Relaxed structures: Te2Se

One point defect at a time was put into a sheet of Te2Se: Te vacancy (6-fold site); Te vacancy (3-fold site); Se-on-Te antisite (3-fold site). The perfect cell has 48 atoms. Its lattice was held, and the atoms relaxed.

A sheet of Te2Se, relaxed in HSE06:
48
Lattice="16.2418 0 0 -8.1209 14.0658 0 0 0 16.5623" pbc="T T F"
Te 0 0 6.577
Te 4.06 0 6.577
Te 8.121 0 6.577
Te 12.181 0 6.577
Te -2.03 3.516 6.577
Te 2.03 3.516 6.577
Te 6.091 3.516 6.577
Te 10.151 3.516 6.577
Te -4.06 7.033 6.577
Te 0 7.033 6.577
Te 4.06 7.033 6.577
Te 8.121 7.033 6.577
Te -6.091 10.549 6.577
Te -2.03 10.549 6.577
Te 2.03 10.549 6.577
Te 6.091 10.549 6.577
Te 0 2.344 8.424
Te 4.06 2.344 8.424
Te 8.121 2.344 8.424
Te 12.181 2.344 8.424
Te -2.03 5.861 8.424
Te 2.03 5.861 8.424
Te 6.091 5.861 8.424
Te 10.151 5.861 8.424
Te -4.06 9.377 8.424
Te 0 9.377 8.424
Te 4.06 9.377 8.424
Te 8.121 9.377 8.424
Te -6.091 12.894 8.424
Te -2.03 12.894 8.424
Te 2.03 12.894 8.424
Te 6.091 12.894 8.424
Se 2.03 1.172 9.972
Se 6.091 1.172 9.972
Se 10.151 1.172 9.972
Se 14.212 1.172 9.972
Se 0 4.689 9.972
Se 4.06 4.689 9.972
Se 8.121 4.689 9.972
Se 12.181 4.689 9.972
Se -2.03 8.205 9.972
Se 2.03 8.205 9.972
Se 6.091 8.205 9.972
Se 10.151 8.205 9.972
Se -4.06 11.722 9.972
Se 0 11.721 9.972
Se 4.06 11.721 9.972
Se 8.121 11.721 9.972

A sheet of Te2Se, relaxed in PBEsol:
48
Lattice="16.1391 0 0 -8.0695 13.9769 0 0 0 16.5623" pbc="T T F"
Te 0 0 6.556
Te 4.035 0 6.556
Te 8.07 0 6.556
Te 12.104 0 6.556
Te -2.017 3.494 6.556
Te 2.017 3.494 6.556
Te 6.052 3.494 6.556
Te 10.087 3.494 6.556
Te -4.035 6.988 6.556
Te 0 6.988 6.556
Te 4.035 6.988 6.556
Te 8.07 6.988 6.556
Te -6.052 10.483 6.556
Te -2.017 10.483 6.556
Te 2.017 10.483 6.556
Te 6.052 10.483 6.556
Te 0 2.329 8.424
Te 4.035 2.329 8.424
Te 8.07 2.329 8.424
Te 12.104 2.329 8.424
Te -2.017 5.824 8.424
Te 2.017 5.824 8.424
Te 6.052 5.824 8.424
Te 10.087 5.824 8.424
Te -4.035 9.318 8.424
Te 0 9.318 8.424
Te 4.035 9.318 8.424
Te 8.07 9.318 8.424
Te -6.052 12.812 8.424
Te -2.017 12.812 8.424
Te 2.017 12.812 8.424
Te 6.052 12.812 8.424
Se 2.017 1.165 9.992
Se 6.052 1.165 9.992
Se 10.087 1.165 9.992
Se 14.122 1.165 9.992
Se 0 4.659 9.992
Se 4.035 4.659 9.992
Se 8.07 4.659 9.992
Se 12.104 4.659 9.992
Se -2.017 8.153 9.992
Se 2.017 8.153 9.992
Se 6.052 8.153 9.992
Se 10.087 8.153 9.992
Se -4.035 11.647 9.992
Se 0 11.647 9.992
Se 4.035 11.647 9.992
Se 8.07 11.647 9.992

A sheet of Te2Se, relaxed in r2SCAN:
48
Lattice="16.3543 0 0 -8.1772 14.1633 0 0 0 16.5623" pbc="T T F"
Te 0 0 6.556
Te 4.089 0 6.556
Te 8.177 0 6.556
Te 12.266 0 6.556
Te -2.044 3.541 6.556
Te 2.044 3.541 6.556
Te 6.133 3.541 6.556
Te 10.221 3.541 6.556
Te -4.089 7.082 6.556
Te 0 7.082 6.556
Te 4.089 7.082 6.556
Te 8.177 7.082 6.556
Te -6.133 10.622 6.556
Te -2.044 10.622 6.556
Te 2.044 10.622 6.556
Te 6.133 10.622 6.556
Te 0 2.361 8.424
Te 4.089 2.361 8.424
Te 8.177 2.361 8.424
Te 12.266 2.361 8.424
Te -2.044 5.901 8.424
Te 2.044 5.901 8.424
Te 6.133 5.901 8.424
Te 10.221 5.901 8.424
Te -4.089 9.442 8.424
Te 0 9.442 8.424
Te 4.089 9.442 8.424
Te 8.177 9.442 8.424
Te -6.133 12.983 8.424
Te -2.044 12.983 8.424
Te 2.044 12.983 8.424
Te 6.133 12.983 8.424
Se 2.044 1.18 9.993
Se 6.133 1.18 9.993
Se 10.221 1.18 9.993
Se 14.31 1.18 9.993
Se 0 4.721 9.993
Se 4.089 4.721 9.993
Se 8.177 4.721 9.993
Se 12.266 4.721 9.993
Se -2.044 8.262 9.993
Se 2.044 8.262 9.993
Se 6.133 8.262 9.993
Se 10.221 8.262 9.993
Se -4.089 11.803 9.993
Se 0 11.803 9.993
Se 4.089 11.803 9.993
Se 8.177 11.803 9.993

A neutral Te vacancy (6-fold site) in a sheet of Te2Se, 48-atom cell, relaxed in PBEsol:
47
Lattice="16.1391 0 0 -8.0695 13.9769 0 0 0 16.5623" pbc="T T F"
Te -2.027 10.454 6.428
Te 2.03 10.454 6.428
Te 4.035 0.01 6.505
Te 12.108 0.01 6.505
Te 6.01 3.446 6.53
Te 10.132 3.446 6.53
Te 0.002 6.899 6.52
Te 4.027 6.873 6.501
Te 8.071 6.884 6.539
Te 12.115 6.873 6.501
Te 6.099 10.446 6.463
Te 10.044 10.446 6.463
Te 0.002 13.946 6.498
Te -1.938 3.367 6.615
Te 1.941 3.367 6.615
Te -4.044 9.213 8.247
Te 4.047 9.213 8.247
Te 0.002 1.924 8.347
Te 0.002 9.294 8.308
Te 8.071 9.273 8.317
Te -2.002 12.808 8.306
Te 2.006 12.808 8.306
Te 4.022 2.292 8.419
Te 8.071 2.335 8.418
Te 12.12 2.292 8.419
Te 6.018 5.78 8.395
Te 10.125 5.78 8.395
Te -6.065 12.798 8.412
Te 6.068 12.798 8.412
Te -1.928 5.734 8.463
Te 1.931 5.734 8.463
Se -4.233 11.669 9.846
Se 4.236 11.669 9.846
Se 6.093 1.086 9.945
Se 10.05 1.086 9.945
Se 6.008 8.108 9.905
Se 10.134 8.108 9.905
Se -2.039 8.227 9.894
Se 2.042 8.227 9.894
Se 0.002 11.626 9.881
Se 2.064 1.026 10.022
Se 14.079 1.026 10.022
Se 4.002 4.597 9.994
Se 8.071 4.576 9.973
Se 12.14 4.597 9.994
Se 8.071 11.566 9.968
Se 0.002 4.863 10.076

A neutral Te vacancy (6-fold site) in a sheet of Te2Se, 48-atom cell, relaxed in r2SCAN:
47
Lattice="16.3543 0 0 -8.1772 14.1633 0 0 0 16.5623" pbc="T T F"
Te -2.07 10.582 6.417
Te 2.074 10.582 6.417
Te 4.09 0 6.491
Te 12.268 0 6.491
Te 6.076 3.498 6.515
Te 10.281 3.498 6.515
Te 0.002 6.997 6.524
Te 4.092 6.98 6.51
Te 8.179 6.955 6.547
Te 12.266 6.98 6.51
Te 6.187 10.552 6.457
Te 10.17 10.552 6.457
Te 0.002 14.099 6.48
Te -1.961 3.432 6.616
Te 1.964 3.432 6.616
Te -4.092 9.321 8.247
Te 4.095 9.321 8.247
Te 0.002 1.951 8.329
Te 0.002 9.424 8.31
Te 8.179 9.417 8.282
Te -2.01 12.993 8.281
Te 2.013 12.993 8.281
Te 4.084 2.337 8.379
Te 12.274 2.337 8.379
Te 8.179 2.4 8.44
Te 6.08 5.88 8.401
Te 10.278 5.88 8.401
Te -1.936 5.809 8.484
Te 1.939 5.809 8.484
Te -6.105 12.96 8.468
Te 6.109 12.96 8.468
Se 6.186 1.11 9.928
Se 10.172 1.11 9.928
Se 6.061 8.175 9.91
Se 10.297 8.175 9.91
Se -2.057 8.365 9.899
Se 2.06 8.365 9.899
Se -4.309 11.838 9.88
Se 0.002 11.8 9.867
Se 4.312 11.838 9.88
Se 2.066 1.013 10.009
Se 14.292 1.013 10.009
Se 4.032 4.64 9.993
Se 8.179 4.581 9.989
Se 12.326 4.64 9.993
Se 8.179 11.7 9.976
Se 0.002 5.015 10.114

A neutral Te vacancy (3-fold site) in a sheet of Te2Se, 48-atom cell, relaxed in PBEsol:
47
Lattice="16.1391 0 0 -8.0695 13.9769 0 0 0 16.5623" pbc="T T F"
Te 4.019 0.025 6.483
Te 8.076 0.025 6.483
Te 12.145 0.018 6.518
Te 16.089 0.018 6.518
Te 6.048 3.517 6.553
Te 2.011 3.558 6.561
Te 10.084 3.558 6.561
Te 3.987 6.995 6.586
Te 8.109 6.995 6.586
Te -2.022 10.447 6.575
Te 2.004 10.422 6.556
Te 6.048 10.432 6.594
Te 10.092 10.422 6.556
Te -3.962 6.915 6.671
Te -0.082 6.915 6.671
Te -6.068 12.761 8.302
Te 2.024 12.761 8.302
Te 4.044 2.379 8.361
Te 8.051 2.379 8.361
Te -2.022 5.473 8.403
Te -2.022 12.843 8.363
Te 6.048 12.821 8.372
Te -0.019 2.369 8.467
Te 12.114 2.369 8.467
Te 1.998 5.84 8.474
Te 10.097 5.84 8.474
Te 6.048 5.883 8.474
Te -3.952 9.282 8.518
Te -0.092 9.282 8.518
Te 3.994 9.328 8.45
Te 8.101 9.328 8.45
Se 1.814 1.24 9.902
Se 6.048 1.197 9.936
Se 10.282 1.24 9.902
Se -4.063 11.775 9.949
Se 0.019 11.775 9.949
Se 14.117 1.137 10.023
Se 4.069 4.635 10
Se 8.026 4.635 10
Se 1.978 8.145 10.049
Se 6.048 8.124 10.028
Se 10.117 8.145 10.049
Se 3.984 11.657 9.96
Se 8.111 11.657 9.96
Se 0.04 4.574 10.078
Se 12.055 4.574 10.078
Se -2.022 8.412 10.131

A neutral Te vacancy (3-fold site) in a sheet of Te2Se, 48-atom cell, relaxed in r2SCAN:
47
Lattice="16.3543 0 0 -8.1772 14.1633 0 0 0 16.5623" pbc="T T F"
Te 4.056 0.014 6.472
Te 8.2 0.014 6.472
Te 6.128 3.531 6.535
Te 2.039 3.596 6.546
Te 10.217 3.596 6.546
Te 4.137 14.148 6.512
Te 8.12 14.148 6.512
Te 4.026 7.094 6.57
Te 8.231 7.094 6.57
Te -2.049 10.593 6.579
Te 2.041 10.575 6.565
Te 6.128 10.551 6.602
Te 10.215 10.575 6.565
Te -4.011 7.028 6.671
Te -0.087 7.028 6.671
Te 4.117 2.426 8.336
Te 8.14 2.426 8.336
Te -6.142 12.916 8.303
Te 2.044 12.916 8.303
Te 6.128 13.012 8.337
Te -2.049 5.547 8.385
Te 2.033 5.933 8.434
Te 10.223 5.933 8.434
Te -2.049 13.019 8.365
Te 0.021 2.392 8.523
Te 12.235 2.392 8.523
Te 6.128 5.996 8.495
Te -3.987 9.405 8.539
Te -0.111 9.405 8.539
Te 4.029 9.476 8.456
Te 8.227 9.476 8.456
Se 6.128 1.232 9.922
Se 1.818 1.27 9.935
Se 10.439 1.27 9.935
Se 14.305 1.133 10.031
Se 4.135 4.706 9.983
Se 8.121 4.706 9.983
Se 1.981 8.236 10.049
Se 6.128 8.177 10.044
Se 10.275 8.236 10.049
Se 4.01 11.77 9.965
Se 8.246 11.77 9.965
Se -4.108 11.961 9.954
Se 0.01 11.961 9.954
Se 0.016 4.608 10.064
Se 12.241 4.608 10.064
Se -2.049 8.611 10.169

A neutral Se-on-Te antisite (3-fold site) in a sheet of Te2Se, 48-atom cell, relaxed in HSE06:
48
Lattice="16.2418 0 0 -8.1209 14.0658 0 0 0 16.5623" pbc="T T F"
Te 4.031 0.017 6.545
Te 8.15 0.017 6.545
Te -2.03 10.516 6.545
Te 12.207 0.003 6.58
Te 16.216 0.003 6.58
Te 2.014 3.537 6.58
Te 6.091 3.509 6.574
Te 10.167 3.537 6.58
Te 0.01 7.009 6.58
Te 4.05 7.027 6.573
Te 8.131 7.027 6.573
Te 12.171 7.009 6.58
Te -6.084 10.553 6.574
Te 2.024 10.553 6.574
Te 6.091 10.561 6.573
Se -2.03 3.516 6.849
Te 4.047 2.346 8.397
Te 8.134 2.346 8.397
Te 6.091 5.848 8.438
Te 2.047 5.87 8.398
Te 10.135 5.87 8.398
Te -4.055 9.365 8.397
Te -0.005 9.365 8.397
Te 4.049 9.384 8.438
Te 8.132 9.384 8.438
Te -6.099 12.904 8.397
Te -2.03 12.894 8.397
Te 2.038 12.904 8.397
Te 6.091 12.875 8.398
Te -0.043 2.369 8.465
Te 12.224 2.369 8.465
Te -2.03 5.812 8.465
Se 6.091 1.142 9.937
Se -4.034 11.737 9.937
Se -0.026 11.737 9.937
Se 1.992 1.194 9.961
Se 10.189 1.194 9.961
Se 14.212 1.182 10.005
Se -0.009 4.684 10.005
Se 4.085 4.681 9.965
Se 8.096 4.681 9.965
Se 12.19 4.683 10.005
Se -2.03 8.161 9.961
Se 2.036 8.23 9.965
Se 6.091 8.205 9.975
Se 10.145 8.23 9.965
Se 4.042 11.704 9.965
Se 8.14 11.704 9.965

A neutral Se-on-Te antisite (3-fold site) in a sheet of Te2Se, 48-atom cell, relaxed in PBEsol:
48
Lattice="16.1391 0 0 -8.0695 13.9769 0 0 0 16.5623" pbc="T T F"
Te 4.021 0.008 6.526
Te 8.084 0.008 6.526
Te 6.052 3.501 6.545
Te -2.017 10.466 6.526
Te 2.024 10.479 6.545
Te 10.081 10.479 6.545
Te 12.129 0.015 6.559
Te 16.115 0.015 6.559
Te 1.992 3.508 6.559
Te 10.112 3.508 6.559
Te -0.001 6.96 6.559
Te 4.03 6.986 6.557
Te 8.075 6.986 6.557
Te 12.105 6.96 6.559
Te 6.052 10.488 6.557
Se -2.017 3.494 6.825
Te -0.03 2.347 8.448
Te 4.027 2.334 8.403
Te 8.077 2.334 8.403
Te 12.134 2.347 8.448
Te -2.017 5.789 8.448
Te 2.018 5.824 8.427
Te 6.052 5.821 8.424
Te 10.087 5.824 8.427
Te -4.035 9.309 8.403
Te 0 9.309 8.403
Te 4.032 9.319 8.424
Te 8.072 9.319 8.424
Te -6.06 12.817 8.403
Te -2.017 12.812 8.38
Te 2.025 12.817 8.403
Te 6.052 12.812 8.427
Se 1.998 1.176 9.977
Se 6.052 1.158 9.959
Se 10.107 1.176 9.977
Se 14.122 1.152 10.025
Se 4.042 4.645 9.988
Se 8.062 4.645 9.988
Se 0.011 4.665 10.025
Se 12.094 4.665 10.025
Se -2.017 8.13 9.977
Se 2.009 8.166 9.988
Se 6.052 8.153 9.992
Se 10.095 8.166 9.988
Se 4.019 11.648 9.988
Se 8.085 11.648 9.988
Se -4.029 11.651 9.959
Se -0.006 11.651 9.959

A neutral Se-on-Te antisite (3-fold site) in a sheet of Te2Se, 48-atom cell, relaxed in r2SCAN:
48
Lattice="16.3543 0 0 -8.1772 14.1633 0 0 0 16.5623" pbc="T T F"
Te 4.072 0.01 6.524
Te 8.194 0.01 6.524
Te 6.133 3.544 6.545
Te -2.044 10.603 6.524
Te 2.047 10.621 6.545
Te 10.219 10.621 6.545
Te 12.292 0.018 6.559
Te 16.328 0.018 6.559
Te 2.016 3.554 6.559
Te 10.25 3.554 6.559
Te -0.003 7.05 6.559
Te 4.082 7.078 6.553
Te 8.184 7.078 6.553
Te 12.268 7.05 6.559
Te 6.133 10.63 6.553
Se -2.044 3.541 6.839
Te 4.08 2.365 8.4
Te 8.186 2.365 8.4
Te 2.047 5.903 8.416
Te 6.133 5.896 8.425
Te 10.219 5.903 8.416
Te -4.088 9.432 8.4
Te 0 9.432 8.4
Te 4.084 9.445 8.425
Te 8.182 9.445 8.425
Te -6.142 12.988 8.4
Te -2.044 12.983 8.381
Te 2.053 12.988 8.4
Te 6.133 12.98 8.416
Te -0.033 2.379 8.46
Te 12.298 2.379 8.46
Te -2.044 5.864 8.46
Se 2.02 1.194 9.98
Se 6.133 1.17 9.957
Se 10.246 1.194 9.98
Se 14.31 1.17 10.031
Se 0.009 4.726 10.031
Se 4.101 4.709 9.986
Se 8.165 4.709 9.986
Se 12.257 4.726 10.031
Se -2.044 8.234 9.98
Se 2.04 8.279 9.986
Se 6.133 8.262 9.992
Se 10.226 8.279 9.986
Se -4.079 11.808 9.957
Se -0.009 11.808 9.957
Se 4.072 11.798 9.986
Se 8.194 11.798 9.986
